Relaxed structures: In3SbP2

Biaxial strain was applied to In3SbP2 in the (110) plane. Positive strain is tensile. Indices refer to the conventional cell of the ordered crystal (I-4m2). The atoms and the rest of the lattice relaxed, so that the only stress is the imposed one.

In3SbP2 (I-4m2), -0.5% biaxial strain in the (110) plane, relaxed in PBE (VASP):
{"group": "F222", "cell": {"a": 6.186, "b": 6.253, "c": 18.307}, "sites": [["In", "4b", 0, 0, 0.5], ["In", "8g", 0, 0, 0.1547], ["P", "8h", 0.25, 0.25, 0.5772], ["Sb", "4c", 0.25, 0.25, 0.25]]}

In3SbP2 (I-4m2), -1% biaxial strain in the (110) plane, relaxed in PBE (VASP):
{"group": "F222", "cell": {"a": 6.155, "b": 6.285, "c": 18.215}, "sites": [["In", "4b", 0, 0, 0.5], ["In", "8g", 0, 0, 0.1546], ["P", "8h", 0.25, 0.25, 0.5771], ["Sb", "4c", 0.25, 0.25, 0.25]]}

In3SbP2 (I-4m2), -1.5% biaxial strain in the (110) plane, relaxed in PBE (VASP):
{"group": "F222", "cell": {"a": 6.124, "b": 6.316, "c": 18.123}, "sites": [["In", "4a", 0, 0, 0], ["In", "8g", 0, 0, 0.3455], ["P", "8h", 0.25, 0.25, 0.0771], ["Sb", "4d", 0.25, 0.25, 0.75]]}

In3SbP2 (I-4m2), -1.5% biaxial strain in the (110) plane, other dimensions held, relaxed in PBE (VASP):
{"group": "F222", "cell": {"a": 6.124, "b": 6.217, "c": 18.123}, "sites": [["In", "4a", 0, 0, 0], ["In", "8g", 0, 0, 0.3455], ["P", "8h", 0.25, 0.25, 0.0771], ["Sb", "4d", 0.25, 0.25, 0.75]]}
